Relaxed structures: MgCdZn4Te6

In MgCdZn4Te6, every Zn atom was replaced by Be, Mn or Hg. Each began in the structure of MgCdZn4Te6, and the atoms and the lattice relaxed within its symmetry.

MgCdZn4Te6 (P3m1), relaxed in LDA (CP2K):
{"group": "P3m1", "cell": {"a": 4.343, "c": 21.463}, "sites": [["Cd", "1c", "2/3", "1/3", 0.0779], ["Mg", "1b", "1/3", "2/3", 0.4187], ["Te", "1a", 0, 0, 0.1296], ["Te", "1a", 0, 0, 0.6283], ["Te", "1b", "1/3", "2/3", 0.2892], ["Te", "1b", "1/3", "2/3", 0.7885], ["Te", "1c", "2/3", "1/3", 0.4683], ["Te", "1c", "2/3", "1/3", 0.9485], ["Zn", "1a", 0, 0, 0.2508], ["Zn", "1a", 0, 0, 0.75], ["Zn", "1b", "1/3", "2/3", 0.9102], ["Zn", "1c", "2/3", "1/3", 0.5901]]}

MgCdBe4Te6 (P3m1), relaxed in PBEsol (our DFT code):
{"group": "P3m1", "cell": {"a": 4.13, "c": 20.798}, "sites": [["Be", "1a", 0, 0, 0.2504], ["Be", "1a", 0, 0, 0.7494], ["Be", "1b", "1/3", "2/3", 0.9026], ["Be", "1c", "2/3", "1/3", 0.5968], ["Cd", "1c", "2/3", "1/3", 0.0712], ["Mg", "1b", "1/3", "2/3", 0.4206], ["Te", "1a", 0, 0, 0.1347], ["Te", "1a", 0, 0, 0.6329], ["Te", "1b", "1/3", "2/3", 0.2866], ["Te", "1b", "1/3", "2/3", 0.7859], ["Te", "1c", "2/3", "1/3", 0.4807], ["Te", "1c", "2/3", "1/3", 0.9383]]}

MgCdMn4Te6 (P3m1), spin-polarized, not the ground state, relaxed in PBEsol (our DFT code):
{"group": "P3m1", "cell": {"a": 4.481, "c": 21.776}, "sites": [["Cd", "1c", "2/3", "1/3", 0.0808], ["Mg", "1b", "1/3", "2/3", 0.4177], ["Mn", "1a", 0, 0, 0.2517], ["Mn", "1a", 0, 0, 0.7504], ["Mn", "1b", "1/3", "2/3", 0.9141], ["Mn", "1c", "2/3", "1/3", 0.5867], ["Te", "1a", 0, 0, 0.1287], ["Te", "1a", 0, 0, 0.6258], ["Te", "1b", "1/3", "2/3", 0.2894], ["Te", "1b", "1/3", "2/3", 0.7896], ["Te", "1c", "2/3", "1/3", 0.4632], ["Te", "1c", "2/3", "1/3", 0.952]]}

MgCdHg4Te6 (P3m1), relaxed in PBEsol (our DFT code):
{"group": "P3m1", "cell": {"a": 4.602, "c": 22.428}, "sites": [["Cd", "1c", "2/3", "1/3", 0.0846], ["Hg", "1a", 0, 0, 0.2511], ["Hg", "1a", 0, 0, 0.7496], ["Hg", "1b", "1/3", "2/3", 0.9172], ["Hg", "1c", "2/3", "1/3", 0.5817], ["Mg", "1b", "1/3", "2/3", 0.4174], ["Te", "1a", 0, 0, 0.1254], ["Te", "1a", 0, 0, 0.624], ["Te", "1b", "1/3", "2/3", 0.2928], ["Te", "1b", "1/3", "2/3", 0.7916], ["Te", "1c", "2/3", "1/3", 0.4555], ["Te", "1c", "2/3", "1/3", 0.959]]}

MgCdHg4Te6 (P3m1), relaxed in LDA (CP2K):
{"group": "P3m1", "cell": {"a": 4.577, "c": 22.33}, "sites": [["Cd", "1c", "2/3", "1/3", 0.0844], ["Hg", "1a", 0, 0, 0.2507], ["Hg", "1a", 0, 0, 0.7498], ["Hg", "1b", "1/3", "2/3", 0.9174], ["Hg", "1c", "2/3", "1/3", 0.5822], ["Mg", "1b", "1/3", "2/3", 0.4168], ["Te", "1a", 0, 0, 0.1252], ["Te", "1a", 0, 0, 0.6244], ["Te", "1b", "1/3", "2/3", 0.2922], ["Te", "1b", "1/3", "2/3", 0.7919], ["Te", "1c", "2/3", "1/3", 0.456], ["Te", "1c", "2/3", "1/3", 0.959]]}

MgCdMn4Te6 (P3m1), held on the lattice of MgCdZn4Te6, spin-polarized, relaxed in r2SCAN (our DFT code):
{"group": "P3m1", "cell": {"a": 4.408, "c": 21.746}, "sites": [["Cd", "1c", "2/3", "1/3", 0.0811], ["Mg", "1b", "1/3", "2/3", 0.4175], ["Mn", "1a", 0, 0, 0.2521], ["Mn", "1a", 0, 0, 0.749], ["Mn", "1b", "1/3", "2/3", 0.9141], ["Mn", "1c", "2/3", "1/3", 0.5841], ["Te", "1a", 0, 0, 0.1295], ["Te", "1a", 0, 0, 0.6251], ["Te", "1b", "1/3", "2/3", 0.2921], ["Te", "1b", "1/3", "2/3", 0.7903], ["Te", "1c", "2/3", "1/3", 0.461], ["Te", "1c", "2/3", "1/3", 0.954]]}

MgCdMn4Te6 (P3m1), held on the lattice of MgCdZn4Te6, spin-polarized, relaxed in PBEsol (our DFT code):
{"group": "P3m1", "cell": {"a": 4.372, "c": 21.584}, "sites": [["Cd", "1c", "2/3", "1/3", 0.079], ["Mg", "1b", "1/3", "2/3", 0.4176], ["Mn", "1a", 0, 0, 0.2513], ["Mn", "1a", 0, 0, 0.7503], ["Mn", "1b", "1/3", "2/3", 0.9128], ["Mn", "1c", "2/3", "1/3", 0.5869], ["Te", "1a", 0, 0, 0.1294], ["Te", "1a", 0, 0, 0.6269], ["Te", "1b", "1/3", "2/3", 0.2903], ["Te", "1b", "1/3", "2/3", 0.7897], ["Te", "1c", "2/3", "1/3", 0.4644], ["Te", "1c", "2/3", "1/3", 0.9514]]}
